MnHg2Sn2 (Fmmm)

The starting structure is that of MnGa4 (Im-3m), with Ga replaced by equal parts of Hg and Sn in one ordered arrangement.

GPAW relaxed the cell in PBEsol, with GPAW's PBE PAW data sets, plane waves to 550 eV, Gaussian smearing of 0.1 eV. A copy was also relaxed with the machine-learned potential MACE-MPA-0.

Computing times, on virtual CPUs of a shared server
Method | k-points | One run
PBEsol (GPAW) | 8×8×8 | 4.4 min on 8 CPUs
TPSS (VASP) | 8×8×8 | not given
MACE-MPA-0 | n/a | under 1 s on 1 CPU
One run is the wall time to compute the 5-atom cell from scratch, at fixed geometry with those k-points, plus any analysis of its bands, orbitals and charges, which differs between methods.

The density of states is a broadened average over interpolated bands, and can be 20% or more from the value at the Fermi level itself. The formation energy's elemental references include antiferromagnetic fcc Mn. The spins were started parallel, and another order may lie lower.

Property | Method and value
Formation energy (eV/atom) | PBEsol gives 0.063, MACE-MPA-0 gives 0.085
Spin moment per atom (μB) | PBEsol gives 0.18
Volume per atom (Å³) | PBEsol gives 22.31, MACE-MPA-0 gives 24.81
Bulk modulus (GPa) | MACE-MPA-0 gives 44
Density of states at E_F (states/eV per atom) | PBEsol gives 0.37

It has no band gap in PBEsol, and the states at the Fermi level are mainly Mn d.

At 0 K, MACE-MPA-0 finds no imaginary vibration in a supercell of 40 atoms. In PBEsol it is unstable against its elements.

The crystal is orthorhombic (Fmmm). Its primitive cell in fractional coordinates:
a, b, c = 6.062, 5.098, 5.417 Å; α, β, γ = 70.33°, 52.37°, 57.3°
Mn 0 0 0
Sn 0.5 0 0.5
Sn 0 0.5 0
Hg 0.5 0.5 0
Hg 0 0 0.5